Relaxed structures: BeZn2S3

Films of BeZn2S3 with (11-20) faces were cut to different thicknesses. Each has the bulk's composition, and bare surfaces. Indices refer to the conventional cell of the ordered crystal (P3m1). On the cubic axes of the simpler crystal in which Be and Zn aren't told apart, (11-20) is of the type {110}. The in-plane lattice was held at the bulk's, and all atoms relaxed.

The (11-20) surface of BeZn2S3 (P3m1), 3.7 Å film, relaxed in r2SCAN (VASP):
12
Lattice="9.0773 0 0 0 6.3932 0 0 0 14.8333" pbc="T T F"
S 6.964 2.972 6.259
S 0.997 5.247 6.296
S 3.743 0.875 6.645
Zn 9.039 3.391 7.066
Be 2.844 5.491 7.095
Zn 5.915 1.203 7.197
Zn 5.915 4.4 7.637
Be 2.844 2.294 7.739
Zn 9.039 0.194 7.767
S 3.743 4.072 8.188
S 0.997 2.051 8.537
S 6.964 6.169 8.574

The (11-20) surface of BeZn2S3 (P3m1), 3.7 Å film, relaxed in PBEsol (Quantum ESPRESSO):
12
Lattice="9.0213 0 0 0 6.3506 0 0 0 14.8333" pbc="T T F"
S 6.92 2.951 6.249
S 0.991 5.214 6.285
S 3.718 0.874 6.622
Zn 8.986 3.366 7.067
Be 2.826 5.458 7.103
Zn 5.878 1.189 7.196
Zn 5.878 4.364 7.637
Be 2.826 2.282 7.73
Zn 8.986 0.191 7.767
S 3.718 4.049 8.212
S 0.991 2.039 8.548
S 6.92 6.126 8.585

The (11-20) surface of BeZn2S3 (P3m1), 5.5 Å film, relaxed in r2SCAN (VASP):
18
Lattice="9.0773 0 0 0 6.3932 0 0 0 16.6666" pbc="T T F"
S 6.814 3.189 6.289
S 0.989 5.317 6.315
S 3.655 0.963 6.561
Zn 5.876 1.222 6.82
Zn 9.012 3.38 6.759
Be 2.896 5.495 6.945
S 0.933 2.048 8.333
Be 3.045 1.993 8.333
S 3.712 4.15 8.333
Zn 6.087 4.106 8.333
Zn 0.215 6.237 8.333
S 6.951 6.265 8.333
Be 2.896 5.495 9.721
Zn 5.876 1.222 9.847
Zn 9.012 3.38 9.908
S 3.655 0.963 10.106
S 6.814 3.189 10.377
S 0.989 5.317 10.351

The (11-20) surface of BeZn2S3 (P3m1), 5.5 Å film, relaxed in PBEsol (Quantum ESPRESSO):
18
Lattice="9.0213 0 0 0 6.3506 0 0 0 16.6666" pbc="T T F"
S 6.763 3.174 6.286
S 0.98 5.29 6.311
S 3.625 0.964 6.564
Zn 5.84 1.212 6.84
Zn 8.949 3.362 6.775
Be 2.876 5.457 6.968
S 0.934 2.034 8.333
Be 3.034 1.984 8.333
S 3.693 4.108 8.333
Zn 6.056 4.064 8.333
Zn 0.232 6.187 8.333
S 6.921 6.212 8.333
Be 2.876 5.457 9.699
Zn 5.84 1.212 9.826
Zn 8.949 3.362 9.892
S 3.625 0.964 10.102
S 6.763 3.174 10.381
S 0.98 5.29 10.356

The (11-20) surface of BeZn2S3 (P3m1), 7.3 Å film, relaxed in r2SCAN (VASP):
24
Lattice="9.0773 0 0 0 6.3932 0 0 0 18.4999" pbc="T T F"
S 6.83 3.186 6.213
S 0.995 5.308 6.265
S 3.641 0.978 6.62
Zn 8.999 3.404 6.816
Zn 5.853 1.281 6.888
Be 2.86 5.517 7.021
Zn 6.051 4.168 8.156
Zn 0.142 6.295 8.161
Be 3.031 2.054 8.305
S 0.926 2.073 8.361
S 3.698 4.178 8.357
S 6.898 6.311 8.368
S 3.698 0.981 10.143
S 6.898 3.115 10.132
S 0.926 5.269 10.139
Be 3.031 5.251 10.195
Zn 6.051 0.971 10.344
Zn 0.142 3.098 10.339
Be 2.86 2.32 11.479
Zn 5.853 4.477 11.612
Zn 8.999 0.207 11.684
S 3.641 4.175 11.88
S 0.995 2.111 12.235
S 6.83 6.383 12.287

The (11-20) surface of BeZn2S3 (P3m1), 7.3 Å film, relaxed in PBEsol (Quantum ESPRESSO):
24
Lattice="9.0213 0 0 0 6.3506 0 0 0 18.4999" pbc="T T F"
S 6.784 3.163 6.215
S 0.987 5.287 6.264
S 3.612 0.98 6.628
Zn 8.94 3.395 6.834
Zn 5.815 1.272 6.925
Be 2.838 5.483 7.05
Zn 6.013 4.12 8.161
Zn 0.148 6.257 8.167
Be 3.02 2.039 8.321
S 0.926 2.064 8.367
S 3.674 4.141 8.372
S 6.86 6.253 8.381
S 3.674 0.965 10.128
S 6.86 3.078 10.119
S 0.926 5.24 10.133
Be 3.02 5.215 10.179
Zn 6.013 0.945 10.339
Zn 0.148 3.081 10.333
Be 2.838 2.308 11.45
Zn 5.815 4.448 11.575
Zn 8.94 0.219 11.666
S 3.612 4.155 11.872
S 0.987 2.112 12.236
S 6.784 6.339 12.285
